Relaxed structures: Sc3In2Al2N7

In Sc3In2Al2N7, every In atom was replaced by Ga or Y. Each began in the structure of Sc3In2Al2N7, and the atoms and the lattice relaxed within its symmetry.

Sc3Ga2Al2N7 (R-3m), relaxed in PBEsol:
{"group": "R-3m", "cell": {"a": 3.033, "c": 51.906}, "sites": [["Al", "6c", 0, 0, 0.431], ["Ga", "6c", 0, 0, 0.1433], ["N", "3b", 0, 0, 0.5], ["N", "6c", 0, 0, 0.076], ["N", "6c", 0, 0, 0.2137], ["N", "6c", 0, 0, 0.3586], ["Sc", "3a", 0, 0, 0], ["Sc", "6c", 0, 0, 0.2827]]}

Sc3Ga2Al2N7 (R-3m), relaxed in r2SCAN:
{"group": "R-3m", "cell": {"a": 3.039, "c": 52.071}, "sites": [["Al", "6c", 0, 0, 0.4313], ["Ga", "6c", 0, 0, 0.1434], ["N", "3b", 0, 0, 0.5], ["N", "6c", 0, 0, 0.0763], ["N", "6c", 0, 0, 0.2135], ["N", "6c", 0, 0, 0.3588], ["Sc", "3a", 0, 0, 0], ["Sc", "6c", 0, 0, 0.2825]]}

Sc3Y2Al2N7 (R-3m), relaxed in PBEsol:
{"group": "R-3m", "cell": {"a": 3.176, "c": 53.951}, "sites": [["Al", "6c", 0, 0, 0.4256], ["N", "3b", 0, 0, 0.5], ["N", "6c", 0, 0, 0.0714], ["N", "6c", 0, 0, 0.2206], ["N", "6c", 0, 0, 0.3572], ["Sc", "3a", 0, 0, 0], ["Sc", "6c", 0, 0, 0.2856], ["Y", "6c", 0, 0, 0.1396]]}

Sc3Y2Al2N7 (R-3m), relaxed in r2SCAN:
{"group": "R-3m", "cell": {"a": 3.19, "c": 54.311}, "sites": [["Al", "6c", 0, 0, 0.4256], ["N", "3b", 0, 0, 0.5], ["N", "6c", 0, 0, 0.0716], ["N", "6c", 0, 0, 0.2206], ["N", "6c", 0, 0, 0.3572], ["Sc", "3a", 0, 0, 0], ["Sc", "6c", 0, 0, 0.2855], ["Y", "6c", 0, 0, 0.1396]]}

Sc3Ga2Al2N7 (R-3m), held on the lattice of Sc3In2Al2N7, relaxed in HSE06:
{"group": "R-3m", "cell": {"a": 3.119, "c": 53.595}, "sites": [["Al", "6c", 0, 0, 0.431], ["Ga", "6c", 0, 0, 0.1433], ["N", "3b", 0, 0, 0.5], ["N", "6c", 0, 0, 0.0758], ["N", "6c", 0, 0, 0.2137], ["N", "6c", 0, 0, 0.3586], ["Sc", "3a", 0, 0, 0], ["Sc", "6c", 0, 0, 0.2827]]}

Sc3Ga2Al2N7 (R-3m), held on the lattice of Sc3In2Al2N7, relaxed in PBEsol:
{"group": "R-3m", "cell": {"a": 3.117, "c": 53.572}, "sites": [["Al", "6c", 0, 0, 0.4307], ["Ga", "6c", 0, 0, 0.1432], ["N", "3b", 0, 0, 0.5], ["N", "6c", 0, 0, 0.0755], ["N", "6c", 0, 0, 0.214], ["N", "6c", 0, 0, 0.3585], ["Sc", "3a", 0, 0, 0], ["Sc", "6c", 0, 0, 0.283]]}

Sc3Ga2Al2N7 (R-3m), held on the lattice of Sc3In2Al2N7, relaxed in r2SCAN:
{"group": "R-3m", "cell": {"a": 3.126, "c": 53.767}, "sites": [["Al", "6c", 0, 0, 0.431], ["Ga", "6c", 0, 0, 0.1433], ["N", "3b", 0, 0, 0.5], ["N", "6c", 0, 0, 0.0759], ["N", "6c", 0, 0, 0.2138], ["N", "6c", 0, 0, 0.3586], ["Sc", "3a", 0, 0, 0], ["Sc", "6c", 0, 0, 0.2827]]}
